Relaxed structures: HfTaTi2O8

In HfTaTi2O8, every Ti atom was replaced by Ru or W. Each began in the structure of HfTaTi2O8, and the atoms and the lattice relaxed within its symmetry.

HfTaRu2O8 (C2/m), spin-polarized, relaxed in PBEsol (VASP) (doubtful):
{"group": "C2/m", "cell": {"a": 9.271, "b": 6.282, "c": 4.637, "beta": 90.58}, "sites": [["Hf", "2a", 0, 0, 0], ["O", "4i", 0.1554, 0, 0.3214], ["O", "4i", 0.1568, 0.5, 0.3043], ["O", "8j", 0.0977, 0.2601, 0.8039], ["Ru", "4f", 0.25, 0.25, 0.5], ["Ta", "2b", 0, 0.5, 0]]}

HfTaW2O8 (C2/m), unstable to distortion according to a learned potential, relaxed in PBEsol (VASP):
{"group": "C2/m", "cell": {"a": 9.86, "b": 5.734, "c": 4.922, "beta": 90.95}, "sites": [["Hf", "2a", 0, 0, 0], ["O", "4i", 0.1458, 0.5, 0.7132], ["O", "4i", 0.1468, 0, 0.7042], ["O", "8j", 0.1065, 0.2587, 0.2147], ["Ta", "2b", 0, 0.5, 0], ["W", "4f", 0.25, 0.25, 0.5]]}

HfTaW2O8 (C2/m), held on the lattice of HfTaTi2O8, relaxed in r2SCAN (VASP):
{"group": "C2/m", "cell": {"a": 9.42, "b": 6.171, "c": 4.702, "beta": 90.64}, "sites": [["Hf", "2a", 0, 0, 0], ["O", "4i", 0.1504, 0.5, 0.2963], ["O", "4i", 0.1508, 0, 0.3029], ["O", "8j", 0.0998, 0.2591, 0.7985], ["Ta", "2b", 0, 0.5, 0], ["W", "4f", 0.25, 0.25, 0.5]]}

HfTaW2O8 (C2/m), held on the lattice of HfTaTi2O8, relaxed in PBEsol (VASP):
{"group": "C2/m", "cell": {"a": 9.404, "b": 6.122, "c": 4.693, "beta": 90.38}, "sites": [["Hf", "2a", 0, 0, 0], ["O", "4i", 0.1507, 0.5, 0.296], ["O", "4i", 0.1513, 0, 0.3018], ["O", "8j", 0.1005, 0.2589, 0.796], ["Ta", "2b", 0, 0.5, 0], ["W", "4f", 0.25, 0.25, 0.5]]}
